Nb2Ru3Ge2 (R3m)

Nb2Ru3Ge2 was derived from V2Ru3Ge2 (R3m) by replacing V by Nb.

Method
VASP relaxed the cell in r2SCAN, with PBE PAW potentials (Ge_d, Nb_sv, Ru_pv), a 500 eV cutoff, Gaussian smearing of 0.1 eV. That geometry also served for TM (VASP). A copy was also relaxed with PBEsol (VASP) and the machine-learned potential PET-OMat-S.

Computing times, on virtual CPUs of a shared Intel Xeon server
Method | k-points | One run
r2SCAN (VASP) | 11×11×11 | 3.1 min on 8 CPUs
PBEsol (VASP) | 11×11×11 | 3 min on 4 CPUs
TM (VASP) | 11×11×11 | 12 min on 6 CPUs
PET-OMat-S | n/a | under 1 s on 1 CPU
One run is the wall time to compute the 7-atom cell from scratch, at fixed geometry with those k-points, plus any analysis of its bands, orbitals and charges, which differs between methods.

TM is Tao and Mo's meta-GGA, which comes from an expansion of the density matrix. TM typically makes a semiconductor's gap 1.0 eV too narrow.

Structure
The crystal is trigonal (R3m). Its primitive cell in POSCAR format:
Nb2Ru3Ge2
1.0
-4.2916 0 0
2.1458 -3.7166 0
2.1458 1.2389 6.9663
Nb Ge Ru
2 2 3
Direct
0.0019 0.001 0.0029
0.0223 0.5111 0.5334
0.4964 0.7482 0.2446
0.5197 0.2599 0.7796
0.7573 0.8787 0.636
0.7649 0.3824 0.1473
0.2593 0.1296 0.3889

Properties
Band gap (eV): r2SCAN gives 0.27, PBEsol gives 0.08, TM gives 0.17
Formation energy (eV/atom): r2SCAN gives −0.470, PBEsol gives −0.406, PET-OMat-S gives −0.341
Volume per atom (Å³): r2SCAN gives 15.87, PBEsol gives 15.61, PET-OMat-S gives 16.24
Bulk modulus (GPa): PET-OMat-S gives 204

Stability
At 0 K, PET-OMat-S finds no imaginary vibration in a supercell of 28 atoms.